Bi4MoWO12 (Cm)

Bi4MoWO12 was derived from Bi2WO6 (C2/m) by replacing 50% of the W by Mo in an ordered pattern.

VASP relaxed the cell in r2SCAN, with PBE PAW potentials (O, Mo_sv, W_sv, Bi_d), a 520 eV cutoff, Gaussian smearing of 0.02 eV. That geometry also served for the hybrid HSE06 (VASP). A copy was also relaxed with PBEsol (VASP).

Computing times, on virtual CPUs of a shared Intel Xeon server
Method | k-points | One run
r2SCAN (VASP) | 6×3×6 | not given
r2SCAN (GPAW) | 6×3×6 | 64 min on 8 CPUs
PBEsol (VASP) | 6×3×6 | not given
mBJ (VASP) | 6×3×6 | not given
HSE06 (VASP) | 3×2×3 | not given
One run is the wall time to compute the 18-atom cell from scratch, at fixed geometry with those k-points, plus any analysis of its bands, orbitals and charges, which differs between methods.

A machine-learned potential finds that this structure, once disturbed, distorts and gains at least 10 meV per atom. Spin-orbit coupling is left out of the properties listed below, though the crystal holds Bi and W.

The crystal is monoclinic (Cm). Its primitive cell in extended XYZ format, in Å:
18
Lattice="0 3.8172 0 -1.7398 0 8.0692 8.0824 -1.9086 -0.0052" pbc="T T T"
O -1.098 0 5.546
O 7.436 1.909 2.56
O 3.109 0 2.931
O 3.242 1.909 5.124
O 2.554 0 7.097
O 3.806 1.909 0.937
O 6.043 0 1.333
O 0.303 1.909 6.782
O 5.931 0 3.974
O 0.365 1.909 4.132
O 5.475 0 6.744
O 0.843 1.909 1.346
Mo 7.517 0 2.375
W -1.176 1.909 5.684
Bi 2.595 0 0.54
Bi 3.776 1.909 7.451
Bi 1.849 0 4.831
Bi 4.514 1.909 3.188

Property | r2SCAN | HSE06 | PBEsol
Band gap (eV) | 1.92 | 2.69 | 1.57
Formation energy (eV/atom) | −1.801 | n/a | −1.743
Volume per atom (Å³) | 13.83 | n/a | 13.68

In r2SCAN the gap is indirect; the valence edge is mainly O p; the conduction edge is mainly Mo d.

At 0 K, the machine-learned potential PET-OMat-S+D3(BJ) finds it unstable, with imaginary vibration at the zone centre (down to 172i cm⁻¹).